Relaxed structures: Sb2Te3

In Sb2Te3, every Sb atom was replaced by In or Bi. Each began in the structure of Sb2Te3, and the atoms and the lattice relaxed within its symmetry.

Sb2Te3 (Fdd2), relaxed in PBEsol (VASP):
{"group": "Fdd2", "cell": {"a": 13.178, "b": 13.731, "c": 7.063}, "sites": [["Sb", "16b", 0.0546, 0.3723, 0.5048], ["Te", "8a", 0, 0, 0.3552], ["Te", "16b", 0.1032, 0.3, 0.1077]]}

In2Te3 (Fdd2), unstable to distortion according to a learned potential, relaxed in PBEsol (VASP):
{"group": "Fdd2", "cell": {"a": 13.124, "b": 13.511, "c": 6.62}, "sites": [["In", "16b", 0.0487, 0.3695, 0.5089], ["Te", "8a", 0, 0, 0.3631], ["Te", "16b", 0.0873, 0.3007, 0.0996]]}

Bi2Te3 (Fdd2), relaxed in PBEsol (VASP):
{"group": "Fdd2", "cell": {"a": 13.414, "b": 14.035, "c": 7.272}, "sites": [["Bi", "16b", 0.0553, 0.3726, 0.5044], ["Te", "8a", 0, 0, 0.3557], ["Te", "16b", 0.1015, 0.3014, 0.1078]]}

In2Te3 (Fdd2), held on the lattice of Sb2Te3, relaxed in PBEsol (VASP):
{"group": "Fdd2", "cell": {"a": 13.161, "b": 13.727, "c": 7.077}, "sites": [["In", "16b", 0.0489, 0.3711, 0.5038], ["Te", "8a", 0, 0, 0.3344], ["Te", "16b", 0.0829, 0.2974, 0.1191]]}
